Computed properties of Ru3Se4 (R-3m)

This crystal was derived from Pt3Se4 (R-3m) by replacing Pt by Ru.

How was it computed?
VASP relaxed the cell in rev-vdW-DF2, with PBE PAW potentials (Se, Ru_pv), a 450 eV cutoff, Gaussian smearing of 0.1 eV.

Computing times, on virtual CPUs of a shared Intel Xeon server
Method | k-points | One run
rev-vdW-DF2 (VASP) | 10×10×10 | not given
TM (VASP) | 10×10×10 | not given
PBEsol+DMFT (w2dynamics) | 12×12×12 | 16 min on 8 CPUs
One run is the wall time to compute the 7-atom cell from scratch, at fixed geometry with those k-points, plus any analysis of its bands, orbitals and charges, which differs between methods. DMFT's k-points and times are for primitive cells, which can have fewer atoms, and one run covers its bands and all the iterations of its loop.

The cell's proportions changed by 67% as it relaxed. A machine-learned potential finds that this structure, once disturbed, distorts and gains at least 224 meV per atom. The density of states is a broadened average over interpolated bands, and can be 20% or more from the value at the Fermi level itself.

Where are the atoms?
The crystal is trigonal (R-3m). Its primitive cell in extended XYZ format, in Å:
7
Lattice="-1.5579 2.6984 0 1.5579 2.6984 0 -1.5579 -0.8995 -15.7228" pbc="T T T"
Se 0 1.799 -1.772
Se -1.558 2.698 -13.951
Se -1.558 0.899 -10.618
Se 0 3.598 -5.104
Ru 0 0 0
Ru 0 1.799 -9.006
Ru -1.558 2.698 -6.717

What does the calculation predict?
Property | rev-vdW-DF2
Formation energy (eV/atom) | 0.062
Volume per atom (Å³) | 18.89
Density of states at E_F (states/eV per atom) | 1.17

It has no band gap in rev-vdW-DF2, and the states at the Fermi level are mainly Ru d. r2SCAN+rVV10 in the program VASP has no result, as it relaxes the crystal to another structure. Dynamical mean-field theory (PBEsol+DMFT in w2dynamics; U = 4.7 eV and J = 0.62 eV on Ru d; a static U of 3 eV on Se p) describes the paramagnet at 600 K. Such results depend on U and J, and some true Mott insulators stay metals. The paramagnet is a Fermi liquid. It has a mass enhancement of 1.3 and no large unscreened d moment.

What is known of its stability?
In rev-vdW-DF2 it is unstable against its elements.